Relaxed structures: Nb5Ge3

Biaxial strain was applied to Nb5Ge3 in the (110) plane. Positive strain is tensile. The atoms and the rest of the lattice relaxed, so that the only stress is the imposed one.

Nb5Ge3 (I4/mcm), -1.5% biaxial strain in the (110) plane, relaxed in PBE (GPAW):
{"group": "Fmmm", "cell": {"a": 9.334, "b": 9.583, "c": 11.879}, "sites": [["Ge", "8f", 0.25, 0.25, 0.25], ["Ge", "8g", 0.136, 0, 0], ["Ge", "8h", 0, 0.1345, 0.5], ["Nb", "8e", 0.25, 0.25, 0], ["Nb", "16m", 0, 0.1625, 0.1513], ["Nb", "16n", 0.1625, 0, 0.3468]]}

Nb5Ge3 (I4/mcm), -3% biaxial strain in the (110) plane, relaxed in PBE (GPAW):
{"group": "Fmmm", "cell": {"a": 9.192, "b": 9.697, "c": 11.698}, "sites": [["Ge", "8f", 0.25, 0.25, 0.25], ["Ge", "8g", 0.1367, 0, 0.5], ["Ge", "8h", 0, 0.1339, 0], ["Nb", "8e", 0.25, 0.25, 0], ["Nb", "16m", 0, 0.1622, 0.3494], ["Nb", "16n", 0.1622, 0, 0.1543]]}

Nb5Ge3 (I4/mcm), -4.5% biaxial strain in the (110) plane, relaxed in PBE (GPAW):
{"group": "Fmmm", "cell": {"a": 9.05, "b": 9.822, "c": 11.517}, "sites": [["Ge", "8f", 0.25, 0.25, 0.25], ["Ge", "8g", 0.1373, 0, 0.5], ["Ge", "8h", 0, 0.1335, 0], ["Nb", "8e", 0.25, 0.25, 0], ["Nb", "16m", 0, 0.1617, 0.3499], ["Nb", "16n", 0.1617, 0, 0.1553]]}

Nb5Ge3 (I4/mcm), -4.5% biaxial strain in the (110) plane, other dimensions held, relaxed in PBE (GPAW):
{"group": "Fmmm", "cell": {"a": 9.05, "b": 9.477, "c": 11.517}, "sites": [["Ge", "8f", 0.25, 0.25, 0.25], ["Ge", "8g", 0.1366, 0, 0.5], ["Ge", "8h", 0, 0.1337, 0], ["Nb", "8e", 0.25, 0.25, 0], ["Nb", "16m", 0, 0.162, 0.3486], ["Nb", "16n", 0.162, 0, 0.1546]]}
